Relaxed structures: Ru2B3

In Ru2B3, one Ru atom in 16 was replaced by Fe, Ni or Ag. All runs used one cell of 40 atoms, in which the atoms and the lattice relaxed.

Ru2B3 (P63/mmc), relaxed in BEEF-vdW (VASP):
{"group": "P6_3/mmc", "cell": {"a": 2.921, "c": 12.856}, "sites": [["B", "2d", "1/3", "2/3", 0.75], ["B", "4f", "1/3", "2/3", 0.5302], ["Ru", "4f", "1/3", "2/3", 0.14]]}

Fe substituting for Ru in Ru2B3 (P63/mmc), 1 in 16, relaxed in r2SCAN (our DFT code):
{"group": "P3m1", "cell": {"a": 5.801, "c": 12.713}, "sites": [["B", "1a", 0, 0, 0.0292], ["B", "1a", 0, 0, 0.2506], ["B", "1a", 0, 0, 0.4753], ["B", "1c", "2/3", "1/3", 0.531], ["B", "1c", "2/3", "1/3", 0.7507], ["B", "1c", "2/3", "1/3", 0.9684], ["B", "3d", 0.0008, 0.5004, 0.4703], ["B", "3d", 0.0009, 0.5004, 0.2506], ["B", "3d", 0.1627, 0.3255, 0.7461], ["B", "3d", 0.1639, 0.3277, 0.5338], ["B", "3d", 0.1669, 0.3339, 0.9683], ["B", "3d", 0.5, 0, 0.0302], ["Fe", "1a", 0, 0, 0.6381], ["Ru", "1a", 0, 0, 0.8568], ["Ru", "1c", "2/3", "1/3", 0.1398], ["Ru", "1c", "2/3", "1/3", 0.3605], ["Ru", "3d", 0.0005, 0.5003, 0.8591], ["Ru", "3d", 0.1663, 0.3325, 0.3614], ["Ru", "3d", 0.1666, 0.3332, 0.1399], ["Ru", "3d", 0.5008, 0.0017, 0.6402]]}

Fe substituting for Ru in Ru2B3 (P63/mmc), 1 in 16, relaxed in PBEsol (our DFT code):
{"group": "P3m1", "cell": {"a": 5.769, "c": 12.691}, "sites": [["B", "1a", 0, 0, 0.0294], ["B", "1a", 0, 0, 0.2506], ["B", "1a", 0, 0, 0.475], ["B", "1c", "2/3", "1/3", 0.531], ["B", "1c", "2/3", "1/3", 0.7507], ["B", "1c", "2/3", "1/3", 0.9682], ["B", "3d", 0.0008, 0.5004, 0.2506], ["B", "3d", 0.0009, 0.5005, 0.4702], ["B", "3d", 0.1626, 0.3253, 0.7461], ["B", "3d", 0.1638, 0.3277, 0.5339], ["B", "3d", 0.1669, 0.3339, 0.9682], ["B", "3d", 0.5, 0, 0.0303], ["Fe", "1a", 0, 0, 0.6382], ["Ru", "1a", 0, 0, 0.857], ["Ru", "1c", "2/3", "1/3", 0.1399], ["Ru", "1c", "2/3", "1/3", 0.3604], ["Ru", "3d", 0.0006, 0.5003, 0.8589], ["Ru", "3d", 0.1663, 0.3325, 0.3613], ["Ru", "3d", 0.1666, 0.3332, 0.14], ["Ru", "3d", 0.5008, 0.0015, 0.6403]]}

Fe substituting for Ru in Ru2B3 (P63/mmc), 1 in 16, relaxed in BEEF-vdW (VASP):
{"group": "P3m1", "cell": {"a": 5.823, "c": 12.811}, "sites": [["B", "1a", 0, 0, 0.0286], ["B", "1a", 0, 0, 0.2506], ["B", "1a", 0, 0, 0.4758], ["B", "1c", "2/3", "1/3", 0.5304], ["B", "1c", "2/3", "1/3", 0.7507], ["B", "1c", "2/3", "1/3", 0.969], ["B", "3d", 0.0008, 0.5004, 0.4708], ["B", "3d", 0.0009, 0.5004, 0.2505], ["B", "3d", 0.1628, 0.3256, 0.7462], ["B", "3d", 0.1641, 0.3281, 0.533], ["B", "3d", 0.1669, 0.3338, 0.969], ["B", "3d", 0.5, 0, 0.0296], ["Fe", "1a", 0, 0, 0.6382], ["Ru", "1a", 0, 0, 0.8569], ["Ru", "1c", "2/3", "1/3", 0.1399], ["Ru", "1c", "2/3", "1/3", 0.3605], ["Ru", "3d", 0.0006, 0.5003, 0.8591], ["Ru", "3d", 0.1663, 0.3326, 0.3614], ["Ru", "3d", 0.1666, 0.3332, 0.1399], ["Ru", "3d", 0.5007, 0.0015, 0.6402]]}

Fe substituting for Ru in Ru2B3 (P63/mmc), 1 in 16, relaxed in r2SCAN+rVV10 (our DFT code):
{"group": "P3m1", "cell": {"a": 5.789, "c": 12.705}, "sites": [["B", "1a", 0, 0, 0.0292], ["B", "1a", 0, 0, 0.2506], ["B", "1a", 0, 0, 0.4752], ["B", "1c", "2/3", "1/3", 0.531], ["B", "1c", "2/3", "1/3", 0.7507], ["B", "1c", "2/3", "1/3", 0.9683], ["B", "3d", 0.0008, 0.5004, 0.4703], ["B", "3d", 0.0009, 0.5004, 0.2506], ["B", "3d", 0.1627, 0.3253, 0.7461], ["B", "3d", 0.1638, 0.3277, 0.5338], ["B", "3d", 0.1669, 0.3339, 0.9683], ["B", "3d", 0.5, 0, 0.0302], ["Fe", "1a", 0, 0, 0.6382], ["Ru", "1a", 0, 0, 0.8568], ["Ru", "1c", "2/3", "1/3", 0.1399], ["Ru", "1c", "2/3", "1/3", 0.3605], ["Ru", "3d", 0.0006, 0.5003, 0.859], ["Ru", "3d", 0.1663, 0.3325, 0.3614], ["Ru", "3d", 0.1666, 0.3332, 0.14], ["Ru", "3d", 0.5008, 0.0017, 0.6402]]}

Fe substituting for Ru in Ru2B3 (P63/mmc), 1 in 16, relaxed in HSE06 (our DFT code):
{"group": "P3m1", "cell": {"a": 5.76, "c": 12.659}, "sites": [["B", "1a", 0, 0, 0.0303], ["B", "1a", 0, 0, 0.2504], ["B", "1a", 0, 0, 0.4734], ["B", "1c", "2/3", "1/3", 0.532], ["B", "1c", "2/3", "1/3", 0.7502], ["B", "1c", "2/3", "1/3", 0.9675], ["B", "3d", 0.0007, 0.5004, 0.2506], ["B", "3d", 0.0009, 0.5004, 0.4696], ["B", "3d", 0.1621, 0.3243, 0.7461], ["B", "3d", 0.1634, 0.3268, 0.5347], ["B", "3d", 0.167, 0.334, 0.9675], ["B", "3d", 0.5, 0, 0.031], ["Fe", "1a", 0, 0, 0.638], ["Ru", "1a", 0, 0, 0.8572], ["Ru", "1c", "2/3", "1/3", 0.1398], ["Ru", "1c", "2/3", "1/3", 0.3607], ["Ru", "3d", 0.0004, 0.5002, 0.8592], ["Ru", "3d", 0.1663, 0.3325, 0.3615], ["Ru", "3d", 0.1667, 0.3333, 0.1398], ["Ru", "3d", 0.5009, 0.0018, 0.6401]]}

Ni substituting for Ru in Ru2B3 (P63/mmc), 1 in 16, relaxed in r2SCAN (our DFT code):
{"group": "P3m1", "cell": {"a": 5.814, "c": 12.711}, "sites": [["B", "1a", 0, 0, 0.0298], ["B", "1a", 0, 0, 0.25], ["B", "1a", 0, 0, 0.4722], ["B", "1c", "2/3", "1/3", 0.5312], ["B", "1c", "2/3", "1/3", 0.7506], ["B", "1c", "2/3", "1/3", 0.9688], ["B", "3d", 0.0002, 0.5001, 0.0306], ["B", "3d", 0.0008, 0.5004, 0.2508], ["B", "3d", 0.1638, 0.3276, 0.7472], ["B", "3d", 0.165, 0.33, 0.5331], ["B", "3d", 0.1671, 0.3341, 0.9685], ["B", "3d", 0.5, 0.0001, 0.4705], ["Ni", "1a", 0, 0, 0.6349], ["Ru", "1a", 0, 0, 0.8569], ["Ru", "1c", "2/3", "1/3", 0.1399], ["Ru", "1c", "2/3", "1/3", 0.3604], ["Ru", "3d", 0.0002, 0.5001, 0.8592], ["Ru", "3d", 0.166, 0.332, 0.3614], ["Ru", "3d", 0.1667, 0.3335, 0.14], ["Ru", "3d", 0.5013, 0.0027, 0.6405]]}

Ni substituting for Ru in Ru2B3 (P63/mmc), 1 in 16, relaxed in PBEsol (our DFT code):
{"group": "P3m1", "cell": {"a": 5.779, "c": 12.694}, "sites": [["B", "1a", 0, 0, 0.0302], ["B", "1a", 0, 0, 0.25], ["B", "1a", 0, 0, 0.4715], ["B", "1c", "2/3", "1/3", 0.5314], ["B", "1c", "2/3", "1/3", 0.7503], ["B", "1c", "2/3", "1/3", 0.9686], ["B", "3d", 0.0001, 0.5, 0.4704], ["B", "3d", 0.0002, 0.5001, 0.0306], ["B", "3d", 0.0007, 0.5003, 0.2508], ["B", "3d", 0.163, 0.326, 0.7469], ["B", "3d", 0.1649, 0.3298, 0.5332], ["B", "3d", 0.1671, 0.3342, 0.9685], ["Ni", "1a", 0, 0, 0.6351], ["Ru", "1a", 0, 0, 0.8575], ["Ru", "1c", "2/3", "1/3", 0.1401], ["Ru", "1c", "2/3", "1/3", 0.3604], ["Ru", "3d", 0.0003, 0.5002, 0.859], ["Ru", "3d", 0.166, 0.332, 0.3613], ["Ru", "3d", 0.1668, 0.3335, 0.1402], ["Ru", "3d", 0.5013, 0.0025, 0.6405]]}

Ni substituting for Ru in Ru2B3 (P63/mmc), 1 in 16, relaxed in BEEF-vdW (VASP):
{"group": "P3m1", "cell": {"a": 5.834, "c": 12.816}, "sites": [["B", "1a", 0, 0, 0.0294], ["B", "1a", 0, 0, 0.2499], ["B", "1a", 0, 0, 0.4724], ["B", "1c", "2/3", "1/3", 0.5307], ["B", "1c", "2/3", "1/3", 0.7504], ["B", "1c", "2/3", "1/3", 0.9695], ["B", "3d", 0.0003, 0.5001, 0.0299], ["B", "3d", 0.0007, 0.5004, 0.2508], ["B", "3d", 0.1635, 0.327, 0.7473], ["B", "3d", 0.1652, 0.3303, 0.5321], ["B", "3d", 0.167, 0.334, 0.9693], ["B", "3d", 0.5, 0, 0.4711], ["Ni", "1a", 0, 0, 0.6355], ["Ru", "1a", 0, 0, 0.8575], ["Ru", "1c", "2/3", "1/3", 0.14], ["Ru", "1c", "2/3", "1/3", 0.3603], ["Ru", "3d", 0.0002, 0.5001, 0.8592], ["Ru", "3d", 0.166, 0.332, 0.3612], ["Ru", "3d", 0.1668, 0.3335, 0.1401], ["Ru", "3d", 0.5012, 0.0024, 0.6405]]}

Ni substituting for Ru in Ru2B3 (P63/mmc), 1 in 16, relaxed in r2SCAN+rVV10 (our DFT code):
{"group": "P3m1", "cell": {"a": 5.801, "c": 12.703}, "sites": [["B", "1a", 0, 0, 0.0298], ["B", "1a", 0, 0, 0.25], ["B", "1a", 0, 0, 0.4721], ["B", "1c", "2/3", "1/3", 0.5313], ["B", "1c", "2/3", "1/3", 0.7505], ["B", "1c", "2/3", "1/3", 0.9688], ["B", "3d", 0.0002, 0.5001, 0.0305], ["B", "3d", 0.0008, 0.5004, 0.2508], ["B", "3d", 0.1636, 0.3271, 0.7471], ["B", "3d", 0.1649, 0.3299, 0.5331], ["B", "3d", 0.1671, 0.3341, 0.9686], ["B", "3d", 0.5, 0, 0.4705], ["Ni", "1a", 0, 0, 0.6348], ["Ru", "1a", 0, 0, 0.857], ["Ru", "1c", "2/3", "1/3", 0.14], ["Ru", "1c", "2/3", "1/3", 0.3604], ["Ru", "3d", 0.0003, 0.5001, 0.8591], ["Ru", "3d", 0.166, 0.3319, 0.3614], ["Ru", "3d", 0.1667, 0.3335, 0.1401], ["Ru", "3d", 0.5014, 0.0027, 0.6405]]}

Ni substituting for Ru in Ru2B3 (P63/mmc), 1 in 16, relaxed in HSE06 (our DFT code):
{"group": "P3m1", "cell": {"a": 5.776, "c": 12.655}, "sites": [["B", "1a", 0, 0, 0.031], ["B", "1a", 0, 0, 0.2499], ["B", "1a", 0, 0, 0.4698], ["B", "1c", "2/3", "1/3", 0.5321], ["B", "1c", "2/3", "1/3", 0.7509], ["B", "1c", "2/3", "1/3", 0.9682], ["B", "3d", 0.0004, 0.5002, 0.0316], ["B", "3d", 0.0005, 0.5002, 0.2507], ["B", "3d", 0.164, 0.3281, 0.7479], ["B", "3d", 0.1647, 0.3295, 0.5336], ["B", "3d", 0.1671, 0.3341, 0.9678], ["B", "3d", 0.5, 0, 0.4694], ["Ni", "1a", 0, 0, 0.6332], ["Ru", "1a", 0, 0, 0.8574], ["Ru", "1c", "2/3", "1/3", 0.1399], ["Ru", "1c", "2/3", "1/3", 0.3606], ["Ru", "3d", 0.0002, 0.5001, 0.8594], ["Ru", "3d", 0.1662, 0.3323, 0.3614], ["Ru", "3d", 0.1668, 0.3335, 0.14], ["Ru", "3d", 0.5013, 0.0025, 0.6404]]}

Ag substituting for Ru in Ru2B3 (P63/mmc), 1 in 16, relaxed in r2SCAN (our DFT code):
{"group": "P3m1", "cell": {"a": 5.847, "c": 12.796}, "sites": [["Ag", "1a", 0, 0, 0.6422], ["B", "1a", 0, 0, 0.0318], ["B", "1a", 0, 0, 0.2484], ["B", "1a", 0, 0, 0.4632], ["B", "1c", "2/3", "1/3", 0.5313], ["B", "1c", "2/3", "1/3", 0.7482], ["B", "1c", "2/3", "1/3", 0.971], ["B", "3d", 0.0003, 0.5001, 0.2498], ["B", "3d", 0.0003, 0.5001, 0.0316], ["B", "3d", 0.1666, 0.3332, 0.9698], ["B", "3d", 0.1713, 0.3427, 0.5265], ["B", "3d", 0.1729, 0.3458, 0.7555], ["B", "3d", 0.5012, 0.0025, 0.4686], ["Ru", "1a", 0, 0, 0.8616], ["Ru", "1c", "2/3", "1/3", 0.1404], ["Ru", "1c", "2/3", "1/3", 0.3595], ["Ru", "3d", 0.1663, 0.3327, 0.3589], ["Ru", "3d", 0.1668, 0.3335, 0.1399], ["Ru", "3d", 0.5006, 0.0012, 0.6395], ["Ru", "3d", 0.5008, 0.0016, 0.8608]]}

Ag substituting for Ru in Ru2B3 (P63/mmc), 1 in 16, relaxed in PBEsol (our DFT code):
{"group": "P3m1", "cell": {"a": 5.812, "c": 12.772}, "sites": [["Ag", "1a", 0, 0, 0.6417], ["B", "1a", 0, 0, 0.032], ["B", "1a", 0, 0, 0.2486], ["B", "1a", 0, 0, 0.463], ["B", "1c", "2/3", "1/3", 0.5315], ["B", "1c", "2/3", "1/3", 0.7484], ["B", "1c", "2/3", "1/3", 0.9707], ["B", "3d", 0.0002, 0.5001, 0.2498], ["B", "3d", 0.0003, 0.5001, 0.0317], ["B", "3d", 0.1667, 0.3334, 0.9697], ["B", "3d", 0.1709, 0.3418, 0.527], ["B", "3d", 0.1722, 0.3444, 0.7548], ["B", "3d", 0.5012, 0.0024, 0.4686], ["Ru", "1a", 0, 0, 0.8616], ["Ru", "1c", "2/3", "1/3", 0.1405], ["Ru", "1c", "2/3", "1/3", 0.3594], ["Ru", "3d", 0.1664, 0.3328, 0.3589], ["Ru", "3d", 0.1668, 0.3335, 0.14], ["Ru", "3d", 0.5006, 0.0011, 0.6396], ["Ru", "3d", 0.5008, 0.0016, 0.8607]]}

Ag substituting for Ru in Ru2B3 (P63/mmc), 1 in 16, relaxed in BEEF-vdW (VASP):
{"group": "P3m1", "cell": {"a": 5.867, "c": 12.905}, "sites": [["Ag", "1a", 0, 0, 0.6428], ["B", "1a", 0, 0, 0.0313], ["B", "1a", 0, 0, 0.2484], ["B", "1a", 0, 0, 0.4638], ["B", "1c", "2/3", "1/3", 0.5306], ["B", "1c", "2/3", "1/3", 0.7482], ["B", "1c", "2/3", "1/3", 0.9718], ["B", "3d", 0.0003, 0.5002, 0.0309], ["B", "3d", 0.0003, 0.5002, 0.2498], ["B", "3d", 0.1666, 0.3331, 0.9706], ["B", "3d", 0.171, 0.3421, 0.5255], ["B", "3d", 0.1733, 0.3466, 0.7555], ["B", "3d", 0.5012, 0.0024, 0.4692], ["Ru", "1a", 0, 0, 0.8619], ["Ru", "1c", "2/3", "1/3", 0.1405], ["Ru", "1c", "2/3", "1/3", 0.3594], ["Ru", "3d", 0.1663, 0.3327, 0.3587], ["Ru", "3d", 0.1668, 0.3335, 0.1399], ["Ru", "3d", 0.5004, 0.0009, 0.6395], ["Ru", "3d", 0.5009, 0.0017, 0.8609]]}

Ag substituting for Ru in Ru2B3 (P63/mmc), 1 in 16, relaxed in r2SCAN+rVV10 (our DFT code):
{"group": "P3m1", "cell": {"a": 5.834, "c": 12.788}, "sites": [["Ag", "1a", 0, 0, 0.6422], ["B", "1a", 0, 0, 0.0318], ["B", "1a", 0, 0, 0.2485], ["B", "1a", 0, 0, 0.4632], ["B", "1c", "2/3", "1/3", 0.5313], ["B", "1c", "2/3", "1/3", 0.7482], ["B", "1c", "2/3", "1/3", 0.9709], ["B", "3d", 0.0003, 0.5001, 0.2498], ["B", "3d", 0.0003, 0.5001, 0.0316], ["B", "3d", 0.1666, 0.3333, 0.9698], ["B", "3d", 0.1712, 0.3423, 0.5266], ["B", "3d", 0.1727, 0.3455, 0.7553], ["B", "3d", 0.5012, 0.0025, 0.4686], ["Ru", "1a", 0, 0, 0.8615], ["Ru", "1c", "2/3", "1/3", 0.1404], ["Ru", "1c", "2/3", "1/3", 0.3595], ["Ru", "3d", 0.1663, 0.3327, 0.3589], ["Ru", "3d", 0.1668, 0.3335, 0.1399], ["Ru", "3d", 0.5006, 0.0012, 0.6395], ["Ru", "3d", 0.5008, 0.0016, 0.8608]]}

Ag substituting for Ru in Ru2B3 (P63/mmc), 1 in 16, relaxed in HSE06 (our DFT code):
{"group": "P3m1", "cell": {"a": 5.81, "c": 12.74}, "sites": [["Ag", "1a", 0, 0, 0.642], ["B", "1a", 0, 0, 0.0329], ["B", "1a", 0, 0, 0.2483], ["B", "1a", 0, 0, 0.4615], ["B", "1c", "2/3", "1/3", 0.5323], ["B", "1c", "2/3", "1/3", 0.7481], ["B", "1c", "2/3", "1/3", 0.9703], ["B", "3d", 0.0001, 0.5, 0.2498], ["B", "3d", 0.0004, 0.5002, 0.0326], ["B", "3d", 0.1666, 0.3333, 0.9691], ["B", "3d", 0.1713, 0.3426, 0.5269], ["B", "3d", 0.173, 0.3459, 0.756], ["B", "3d", 0.5013, 0.0026, 0.4674], ["Ru", "1a", 0, 0, 0.8621], ["Ru", "1c", "2/3", "1/3", 0.1403], ["Ru", "1c", "2/3", "1/3", 0.3597], ["Ru", "3d", 0.1665, 0.3329, 0.359], ["Ru", "3d", 0.1668, 0.3336, 0.1398], ["Ru", "3d", 0.5006, 0.0012, 0.6393], ["Ru", "3d", 0.5008, 0.0016, 0.861]]}
